Orthorhombic CaNb2O5 from first principles

CaNb2O5 was built from CaV2O5 (Pmmn) by replacing V by Nb.

Method
VASP relaxed the cell in r2SCAN, with PBE PAW potentials (O, Ca_sv, Nb_sv), a 520 eV cutoff, Gaussian smearing of 0.1 eV.

Computing times, on virtual CPUs of a shared Intel Xeon server
Method | k-points | One run
r2SCAN (VASP) | 9×3×7 | not given
r2SCAN (GPAW) | 9×3×7 | 13 min on 8 CPUs
HSE06 (VASP) | 5×2×4 | not given
PBEsol+DMFT (w2dynamics) | 10×8×4 | not given
One run is the wall time to compute the 16-atom cell from scratch, at fixed geometry with those k-points, plus any analysis of its bands, orbitals and charges, which differs between methods. DMFT's k-points and times are for primitive cells, which can have fewer atoms, and one run covers its bands and all the iterations of its loop.

A machine-learned potential finds that this structure, once disturbed, distorts and gains at least 7 meV per atom. A review of the runs doubts the band gap from r2SCAN (VASP) and HSE06 (VASP), as a missing or small moment may come from starting with too little spin, or none.

Properties
Property | r2SCAN
Formation energy (eV/atom) | −2.891
Volume per atom (Å³) | 13.74

It has no band gap in r2SCAN. The machine-learned potential SevenNet-l3i5 has no result, as it relaxes the crystal to another structure. Dynamical mean-field theory (PBEsol+DMFT in w2dynamics; U = 3.1 eV and J = 0.48 eV on Nb d; a static U of 8 eV on O p) describes the paramagnet at 600 K. Such results depend on U and J, and some true Mott insulators stay metals. The paramagnet is a semimetal, or has a gap too narrow to survive at this temperature. It has no large unscreened d moment.

Structure
The crystal is orthorhombic, Pmmn (No. 59, origin choice 1), with a = 3.669 Å, b = 12.221 Å, c = 4.902 Å. Its sites are O 2b (0, 1/2, 0.400), 4e (0, 0.1651, 0.630), 4e (0, 0.3823, 0.889); Ca 2a (0, 0, 0.918); Nb 4e (0, 0.3424, 0.535). Ca has 8 O at 2.41 to 2.52 Å; Nb has 5 O at 1.80 to 2.22 Å.